Relaxed structures: In3PAs2

In In3PAs2, every In atom was replaced by Al or Ga. Each began in the structure of In3PAs2, and the atoms and the lattice relaxed within its symmetry.

In3PAs2 (Imm2), relaxed in r2SCAN (our DFT code):
{"group": "Imm2", "cell": {"a": 4.273, "b": 12.815, "c": 6.036}, "sites": [["As", "4d", 0, 0.3339, 0.9994], ["In", "2b", 0, 0.5, 0.7403], ["In", "4d", 0, 0.1627, 0.7548], ["P", "2a", 0, 0, 0.0013]]}

In3PAs2 (Imm2), relaxed in optB86b-vdW (VASP):
{"group": "Imm2", "cell": {"a": 4.293, "b": 12.877, "c": 6.063}, "sites": [["As", "4d", 0, 0.3339, 0.0009], ["In", "2b", 0, 0.5, 0.2602], ["In", "4d", 0, 0.1623, 0.2449], ["P", "2a", 0, 0, 0.9984]]}

In3PAs2 (Imm2), relaxed in rMS-RPBEl (VASP):
{"group": "Imm2", "cell": {"a": 4.306, "b": 12.919, "c": 6.078}, "sites": [["As", "4d", 0, 0.3335, 0.0009], ["In", "2b", 0, 0.5, 0.258], ["In", "4d", 0, 0.1623, 0.246], ["P", "2a", 0, 0, 0.9982]]}

In3PAs2 (Imm2), relaxed in BLYP+D3(BJ) (SIESTA):
{"group": "Imm2", "cell": {"a": 4.299, "b": 12.896, "c": 6.072}, "sites": [["As", "4d", 0, 0.3339, 0.0008], ["In", "2b", 0, 0.5, 0.2594], ["In", "4d", 0, 0.1627, 0.2452], ["P", "2a", 0, 0, 0.9985]]}

Al3PAs2 (Imm2), relaxed in r2SCAN (our DFT code):
{"group": "Imm2", "cell": {"a": 3.969, "b": 11.901, "c": 5.607}, "sites": [["Al", "2b", 0, 0.5, 0.2603], ["Al", "4d", 0, 0.1627, 0.2449], ["As", "4d", 0, 0.334, 0.0004], ["P", "2a", 0, 0, 0.9991]]}

Al3PAs2 (Imm2), relaxed in optB86b-vdW (VASP):
{"group": "Imm2", "cell": {"a": 3.986, "b": 11.951, "c": 5.63}, "sites": [["Al", "2b", 0, 0.5, 0.7386], ["Al", "4d", 0, 0.1622, 0.7557], ["As", "4d", 0, 0.3341, 0.9994], ["P", "2a", 0, 0, 0.0012]]}

Al3PAs2 (Imm2), relaxed in rMS-RPBEl (VASP):
{"group": "Imm2", "cell": {"a": 3.999, "b": 11.992, "c": 5.651}, "sites": [["Al", "2b", 0, 0.5, 0.2611], ["Al", "4d", 0, 0.1624, 0.2444], ["As", "4d", 0, 0.3341, 0.0005], ["P", "2a", 0, 0, 0.999]]}

Al3PAs2 (Imm2), relaxed in BLYP+D3(BJ) (SIESTA):
{"group": "Imm2", "cell": {"a": 3.97, "b": 11.905, "c": 5.609}, "sites": [["Al", "2b", 0, 0.5, 0.2611], ["Al", "4d", 0, 0.1625, 0.2445], ["As", "4d", 0, 0.3341, 0.0005], ["P", "2a", 0, 0, 0.9989]]}

Ga3PAs2 (Imm2), relaxed in r2SCAN (our DFT code):
{"group": "Imm2", "cell": {"a": 3.957, "b": 11.865, "c": 5.59}, "sites": [["As", "4d", 0, 0.334, 0.9996], ["Ga", "2b", 0, 0.5, 0.7391], ["Ga", "4d", 0, 0.1623, 0.7555], ["P", "2a", 0, 0, 0.0007]]}

Ga3PAs2 (Imm2), relaxed in rMS-RPBEl (VASP):
{"group": "Imm2", "cell": {"a": 3.99, "b": 11.948, "c": 5.649}, "sites": [["As", "4d", 0, 0.333, 0.9991], ["Ga", "2b", 0, 0.5, 0.7421], ["Ga", "4d", 0, 0.1601, 0.7533], ["P", "2a", 0, 0, 0.0032]]}

Ga3PAs2 (Imm2), relaxed in BLYP+D3(BJ) (SIESTA):
{"group": "Imm2", "cell": {"a": 3.987, "b": 11.948, "c": 5.625}, "sites": [["As", "4d", 0, 0.334, 0.0005], ["Ga", "2b", 0, 0.5, 0.2614], ["Ga", "4d", 0, 0.1621, 0.2444], ["P", "2a", 0, 0, 0.999]]}

Ga3PAs2 (Imm2), held on the lattice of In3PAs2, relaxed in r2SCAN (our DFT code):
{"group": "Imm2", "cell": {"a": 4.273, "b": 12.815, "c": 6.036}, "sites": [["As", "4d", 0, 0.3339, 0.0004], ["Ga", "2b", 0, 0.5, 0.7401], ["Ga", "4d", 0, 0.1619, 0.7551], ["P", "2a", 0, 0, 0.9989]]}

Ga3PAs2 (Imm2), held on the lattice of In3PAs2, relaxed in rMS-RPBEl (VASP):
{"group": "Imm2", "cell": {"a": 4.306, "b": 12.919, "c": 6.077}, "sites": [["As", "4d", 0, 0.3337, 0.9989], ["Ga", "2b", 0, 0.5, 0.2587], ["Ga", "4d", 0, 0.1616, 0.2469], ["P", "2a", 0, 0, 0.9996]]}

Ga3PAs2 (Imm2), held on the lattice of In3PAs2, relaxed in BLYP+D3(BJ) (SIESTA):
{"group": "Imm2", "cell": {"a": 4.299, "b": 12.896, "c": 6.072}, "sites": [["As", "4d", 0, 0.3339, 0.9997], ["Ga", "2b", 0, 0.5, 0.2601], ["Ga", "4d", 0, 0.1622, 0.2448], ["P", "2a", 0, 0, 0.0007]]}
